Relaxed structures: Ga4Al2N5P

One point defect at a time was put into Ga4Al2N5P: Ga vacancy (site 2 of 4); Ga vacancy (site 4 of 4). The perfect cell has 36 atoms. Its lattice was held, and the atoms relaxed.

Ga4Al2N5P (P3m1), relaxed in PBE (VASP):
{"group": "P3m1", "cell": {"a": 3.28, "c": 16.296}, "sites": [["Al", "1b", "1/3", "2/3", 0.8354], ["Al", "1c", "2/3", "1/3", 0.6843], ["Ga", "1b", "1/3", "2/3", 0.1507], ["Ga", "1b", "1/3", "2/3", 0.5295], ["Ga", "1c", "2/3", "1/3", 0.3105], ["Ga", "1c", "2/3", "1/3", 0.9911], ["N", "1b", "1/3", "2/3", 0.2732], ["N", "1b", "1/3", "2/3", 0.651], ["N", "1b", "1/3", "2/3", 0.9524], ["N", "1c", "2/3", "1/3", 0.113], ["N", "1c", "2/3", "1/3", 0.801], ["P", "1c", "2/3", "1/3", 0.4579]]}

A neutral Ga vacancy (site 2 of 4) in Ga4Al2N5P (P3m1), 36-atom cell, relaxed in PBE (VASP):
{"group": "P31m", "cell": {"a": 5.681, "c": 16.296}, "sites": [["Al", "1a", 0, 0, 0.6875], ["Al", "2b", "1/3", "2/3", 0.6854], ["Al", "3c", 0, 0.3336, 0.8378], ["Ga", "1a", 0, 0, 0.9939], ["Ga", "2b", "1/3", "2/3", 0.3039], ["Ga", "2b", "1/3", "2/3", 0.9937], ["Ga", "3c", 0, 0.3117, 0.5312], ["Ga", "3c", 0, 0.3318, 0.1539], ["N", "1a", 0, 0, 0.1143], ["N", "1a", 0, 0, 0.8023], ["N", "2b", "1/3", "2/3", 0.1129], ["N", "2b", "1/3", "2/3", 0.801], ["N", "3c", 0, 0.331, 0.6513], ["N", "3c", 0, 0.3332, 0.9531], ["N", "3c", 0, 0.3621, 0.2718], ["P", "1a", 0, 0, 0.4364], ["P", "2b", "1/3", "2/3", 0.4574]]}

A neutral Ga vacancy (site 4 of 4) in Ga4Al2N5P (P3m1), 36-atom cell, relaxed in PBE (VASP):
{"group": "P31m", "cell": {"a": 5.681, "c": 16.296}, "sites": [["Al", "1a", 0, 0, 0.6891], ["Al", "2b", "1/3", "2/3", 0.686], ["Al", "3c", 0, 0.3354, 0.8385], ["Ga", "1a", 0, 0, 0.2756], ["Ga", "2b", "1/3", "2/3", 0.3079], ["Ga", "2b", "1/3", "2/3", 0.992], ["Ga", "3c", 0, 0.3213, 0.5327], ["Ga", "3c", 0, 0.3397, 0.147], ["N", "1a", 0, 0, 0.1464], ["N", "1a", 0, 0, 0.8037], ["N", "2b", "1/3", "2/3", 0.1137], ["N", "2b", "1/3", "2/3", 0.7992], ["N", "3c", 0, 0.331, 0.6508], ["N", "3c", 0, 0.3476, 0.2746], ["N", "3c", 0, 0.3819, 0.9503], ["P", "1a", 0, 0, 0.4483], ["P", "2b", "1/3", "2/3", 0.4582]]}
